Relaxed structures: Mo2S2SeTe

Sheets with different numbers of (001) layers were taken from layered Mo2S2SeTe, stacked as in the bulk. Indices refer to the conventional cell of the ordered crystal (Pm). Each sheet stands free in vacuum, and its atoms and in-plane lattice relaxed.

Mo2S2SeTe (Pm), relaxed in PBE+D3(BJ) (VASP):
{"group": "Pm", "cell": {"a": 5.626, "b": 3.265, "c": 12.861, "beta": 90.69}, "sites": [["Mo", "1a", 0.1772, 0, 0.2519], ["Mo", "1a", 0.8227, 0, 0.7599], ["Mo", "1b", 0.3287, 0.5, 0.7595], ["Mo", "1b", 0.6718, 0.5, 0.252], ["S", "1a", 0.1633, 0, 0.8757], ["S", "1a", 0.8444, 0, 0.3672], ["S", "1b", 0.338, 0.5, 0.1344], ["S", "1b", 0.6618, 0.5, 0.8777], ["Se", "1b", 0.3446, 0.5, 0.3848], ["Se", "1b", 0.6567, 0.5, 0.6269], ["Te", "1a", 0.1533, 0, 0.6092], ["Te", "1a", 0.8375, 0, 0.1008]]}

A sheet of Mo2S2SeTe (Pm), 1 layer, relaxed in PBE+D3(BJ) (VASP):
6
Lattice="5.6488 0 0 0 3.2705 0 0 0 16.4539" pbc="T T F"
S 0.931 0 6.529
S 3.765 1.635 6.497
Mo 4.683 0 8.025
Mo 1.894 1.635 8.017
Se 3.758 1.635 9.721
Te 0.934 0 9.954

A sheet of Mo2S2SeTe (Pm), 2 layers, relaxed in PBE+D3(BJ) (VASP):
12
Lattice="5.6292 0 0 0 3.2671 0 0 0 22.9915" pbc="T T F"
S 0.927 0 6.507
S 3.751 1.634 6.472
Mo 4.661 0 8.001
Mo 1.889 1.634 7.998
Se 3.748 1.634 9.708
Te 0.924 0 9.926
Se 2.037 1.634 12.855
S 4.85 0 13.088
Mo 1.113 0 14.571
Mo 3.899 1.634 14.572
S 2.038 1.634 16.073
Te 4.856 0 16.521
